Triclinic Ag2Ge4As5P from first principles

This crystal was derived from CuGe2P3 (Cc) by replacing Cu by Ag, then replacing 83.3% of the P by As in an ordered pattern.

Structure relaxed by r2SCAN in the program VASP. Relaxed separately: the machine-learned potential SevenNet-0.

Computing times, on virtual CPUs of a shared Intel Xeon server
Method | k-points | One run
r2SCAN (VASP) | 6×6×5 | not given
r2SCAN (GPAW) | 6×6×5 | 7.6 min on 8 CPUs
SevenNet-0 | n/a | under 1 s on 1 CPU
One run is the wall time to compute the 12-atom cell from scratch, at fixed geometry with those k-points, plus any analysis of its bands, orbitals and charges, which differs between methods.

The formation energy's elemental references include orthorhombic P.

The crystal is triclinic (P1). Its primitive cell in extended XYZ format, in Å:
12
Lattice="3.5008 -6.0964 0.0481 3.4868 6.0885 0.0564 -2.2071 0.007 6.5422" pbc="T T T"
As 0.062 1.153 2.426
As -1.081 -1.132 5.747
As 2.45 -2.997 5.8
As 3.572 2.979 2.533
As 3.535 -0.933 2.486
P 2.332 0.947 5.722
Ag 1.132 -5.111 6.477
Ag 2.427 5.12 3.287
Ge 2.455 -2.984 3.301
Ge 1.342 2.93 6.566
Ge 2.274 1.025 3.328
Ge 1.183 -0.984 6.538

At 0 K, SevenNet-0 finds no imaginary vibration in a supercell of 24 atoms. Its r2SCAN energy of mixing from AgGe2P3 and AgGe2As3 in the Cc structure is +3 meV/atom.

Property | Method and value
Formation energy (eV/atom) | r2SCAN gives 0.012, SevenNet-0 gives −0.009
Volume per atom (Å³) | r2SCAN gives 23.33, SevenNet-0 gives 23.97
Bulk modulus (GPa) | SevenNet-0 gives 48

It has no band gap in r2SCAN.